SrOCl (C2/m)

This crystal was built from CaOCl (C2/m) by replacing Ca by Sr.

Method
HSE06+D3: hybrid DFT (VASP), gave the structure
r2SCAN+D3(BJ): meta-GGA DFT (our DFT code), relaxed for itself
MACE-MPA-0+D3(BJ): machine-learned potential, relaxed for itself
r2SCAN+rVV10: meta-GGA DFT (VASP), at the HSE06+D3 geometry

Computing times, on virtual CPUs of a shared AMD EPYC server
Method | k-points | One run
HSE06+D3 (VASP) | 4×4×2 | not given
r2SCAN+D3(BJ) (our DFT code) | 7×7×3 | 26 s on 1 CPU
r2SCAN+rVV10 (VASP) | 7×7×3 | not given
MN15-L (VASP) | 7×7×3 | not given
DD-r2SCANH (VASP) | 4×4×2 | not given
HSE06+BSE (VASP) | 8×8×3 | not given
MACE-MPA-0+D3(BJ) | n/a | under 1 s on 1 CPU
One run is the wall time to compute the 6-atom cell from scratch, at fixed geometry with those k-points, plus any analysis of its bands, orbitals and charges, which differs between methods. One run of DD-r2SCANH (VASP) leaves out the run for its permittivity. Semilocal runs correct the energies, forces and stresses of HSE06+D3 (VASP) for a coarse k-mesh, and a single run's time leaves them out. The time of a method with +BSE in its name includes its semilocal bands and screening, but not the run whose gap it borrows.

The cell's proportions changed by 37% as it relaxed. HSE06+D3 (VASP): In tests on layered crystals, this functional mostly had a layer's own lattice within 1%, but put the layers 2 to 3% too far apart. The HSE06+D3 k-mesh is coarse, which can put its gap about 0.05 eV off.

Properties
Property | Method and value
Band gap (eV) | HSE06+D3 gives 4.86, r2SCAN+D3(BJ) gives 3.24, r2SCAN+rVV10 gives 3.33
Formation energy (eV/atom) | r2SCAN+D3(BJ) gives −2.504, MACE-MPA-0+D3(BJ) gives −2.472
Volume per atom (Å³) | HSE06+D3 gives 20.97, r2SCAN+D3(BJ) gives 20.26, MACE-MPA-0+D3(BJ) gives 20.49
Bulk modulus (GPa) | MACE-MPA-0+D3(BJ) gives 47
Harmonic-mean electron mass (m_e) | r2SCAN+rVV10 gives 1.219
Shear modulus (GPa) | MACE-MPA-0+D3(BJ) gives 21
Highest TO phonon at Γ (cm⁻¹) | HSE06+D3 gives 907, r2SCAN+D3(BJ) gives 834, MACE-MPA-0+D3(BJ) gives 898

In HSE06+D3 the gap is indirect; the valence edge is mainly O p. The hybrid DD-r2SCANH in the program VASP disagrees on the band gap, giving 6.82 eV. Excitons were added by the Bethe-Salpeter equation (HSE06+BSE, in VASP), on r2SCAN bands moved rigidly to the gap of HSE06+D3. In tests, such excitons' binding energies lay 10 to 90% above those of published calculations. The ions are held still. In a polar crystal their screening weakens the real binding, at times severalfold if it is well under 1 eV. In HSE06+BSE, the lowest direct exciton's binding energy is 2.98 eV. The binding energy counts from the smallest direct gap, and that exciton is dark or weak.

Stability
At 0 K, HSE06+D3 finds no imaginary vibration at the zone centre.

Structure
Monoclinic, C2/m (No. 12), with a = 6.567 Å, b = 5.011 Å, c = 7.662 Å, β = 93.7°
O 4g (0, 0.351, 0)
Cl 4i (0.215, 0, 0.356)
Sr 4i (0.799, 0, 0.193)

Sr has 3 Cl at 2.87 to 2.93 and 4 O at 2.50 to 2.70 Å.